Relaxed structures: NbRuCuAl

One point defect at a time was put into NbRuCuAl: Cu vacancy; Cu-on-Nb antisite. The perfect cell has 32 atoms. Its lattice was held, and the atoms relaxed.

NbRuCuAl (Pmmm), relaxed in r2SCAN (VASP):
{"group": "Pmmm", "cell": {"a": 3.097, "b": 4.249, "c": 4.402}, "sites": [["Al", "1g", 0, 0.5, 0.5], ["Cu", "1d", 0.5, 0, 0.5], ["Nb", "1a", 0, 0, 0], ["Ru", "1f", 0.5, 0.5, 0]]}

NbRuCuAl (Pmmm), relaxed in PBEsol (Quantum ESPRESSO):
{"group": "Pmmm", "cell": {"a": 3.079, "b": 4.223, "c": 4.382}, "sites": [["Al", "1g", 0, 0.5, 0.5], ["Cu", "1d", 0.5, 0, 0.5], ["Nb", "1a", 0, 0, 0], ["Ru", "1f", 0.5, 0.5, 0]]}

A neutral Cu vacancy in NbRuCuAl (Pmmm), 32-atom cell, relaxed in r2SCAN (VASP):
{"group": "Immm", "cell": {"a": 8.498, "b": 8.804, "c": 12.388}, "sites": [["Al", "8m", 0.249, 0.5, 0.1227], ["Al", "8m", 0.2495, 0, 0.1254], ["Cu", "2a", 0, 0, 0], ["Cu", "2b", 0, 0.5, 0.5], ["Cu", "2c", 0, 0, 0.5], ["Cu", "4i", 0, 0, 0.245], ["Cu", "4j", 0, 0.5, 0.249], ["Nb", "8l", 0, 0.2485, 0.3738], ["Nb", "8l", 0, 0.258, 0.1216], ["Ru", "8k", 0.25, 0.25, 0.25], ["Ru", "8n", 0.2486, 0.2517, 0.5]]}

A neutral Cu vacancy in NbRuCuAl (Pmmm), 32-atom cell, relaxed in PBEsol (Quantum ESPRESSO):
{"group": "Immm", "cell": {"a": 8.446, "b": 8.765, "c": 12.314}, "sites": [["Al", "8m", 0.248, 0, 0.1224], ["Al", "8m", 0.2497, 0.5, 0.1253], ["Cu", "2b", 0, 0.5, 0.5], ["Cu", "2c", 0, 0, 0.5], ["Cu", "2d", 0, 0.5, 0], ["Cu", "4i", 0, 0, 0.2495], ["Cu", "4j", 0, 0.5, 0.2447], ["Nb", "8l", 0, 0.242, 0.1215], ["Nb", "8l", 0, 0.2517, 0.3737], ["Ru", "8k", 0.25, 0.25, 0.25], ["Ru", "8n", 0.2486, 0.2482, 0.5]]}

A neutral Cu-on-Nb antisite in NbRuCuAl (Pmmm), 32-atom cell, relaxed in r2SCAN (VASP):
{"group": "Immm", "cell": {"a": 8.498, "b": 8.804, "c": 12.388}, "sites": [["Al", "8k", 0.25, 0.25, 0.25], ["Al", "8n", 0.2493, 0.2459, 0], ["Cu", "2a", 0, 0, 0], ["Cu", "8l", 0, 0.2417, 0.1206], ["Cu", "8l", 0, 0.2492, 0.3762], ["Nb", "2b", 0, 0.5, 0.5], ["Nb", "2c", 0, 0, 0.5], ["Nb", "2d", 0, 0.5, 0], ["Nb", "4i", 0, 0, 0.2459], ["Nb", "4j", 0, 0.5, 0.2493], ["Ru", "8m", 0.2465, 0.5, 0.3742], ["Ru", "8m", 0.2493, 0, 0.3758]]}

A neutral Cu-on-Nb antisite in NbRuCuAl (Pmmm), 32-atom cell, relaxed in PBEsol (Quantum ESPRESSO):
{"group": "Immm", "cell": {"a": 8.446, "b": 8.765, "c": 12.314}, "sites": [["Al", "8k", 0.25, 0.25, 0.25], ["Al", "8n", 0.2494, 0.2459, 0], ["Cu", "2a", 0, 0, 0], ["Cu", "8l", 0, 0.2419, 0.1208], ["Cu", "8l", 0, 0.2493, 0.3759], ["Nb", "2b", 0, 0.5, 0.5], ["Nb", "2c", 0, 0, 0.5], ["Nb", "2d", 0, 0.5, 0], ["Nb", "4i", 0, 0, 0.2457], ["Nb", "4j", 0, 0.5, 0.2488], ["Ru", "8m", 0.2465, 0.5, 0.3741], ["Ru", "8m", 0.2493, 0, 0.3759]]}
